Relaxed structures: CrPAs

One point defect at a time was put into CrPAs: Cr vacancy; As vacancy; P-on-As antisite. The perfect cell has 36 atoms. Its lattice was held, and the atoms relaxed.

A neutral P-on-As antisite in CrPAs (C2/m), 36-atom cell, relaxed in PBEsol:
36
Lattice="0.6648 4.6133 6.1903 0.6648 -4.6133 6.1903 8.4269 0 -0.0626" pbc="T T T"
P 1.123 0 0.165
Cr 5.999 0 1.748
As 7.848 -1.532 2.333
As 7.848 1.532 2.333
P 3.603 0 2.423
As 5.441 -1.525 3.75
As 5.441 1.525 3.75
As 1.244 0 3.789
Cr 7.262 -3.073 4.36
Cr 3.055 -1.522 4.378
Cr 7.264 0 4.36
Cr 3.055 1.522 4.378
Cr 7.262 3.073 4.36
P 3.762 -3.081 5.988
P 7.977 -1.541 5.959
P 3.764 0 5.992
P 7.977 1.541 5.959
P 3.762 3.081 5.988
P 5.988 -3.077 6.328
P 6.002 0 6.325
P 5.988 3.077 6.328
P 1.795 -1.543 6.361
P 1.795 1.543 6.361
Cr 6.708 -1.54 7.925
Cr 6.708 1.54 7.925
Cr 2.52 -3.104 7.965
Cr 2.498 0 7.958
Cr 2.52 3.104 7.965
As 4.308 -1.547 8.547
As 8.52 0 8.521
As 4.308 1.547 8.547
As 1.908 -1.542 9.985
As 6.118 0 9.951
As 1.908 1.542 9.985
Cr 3.714 0 10.576
P 8.629 0 12.154
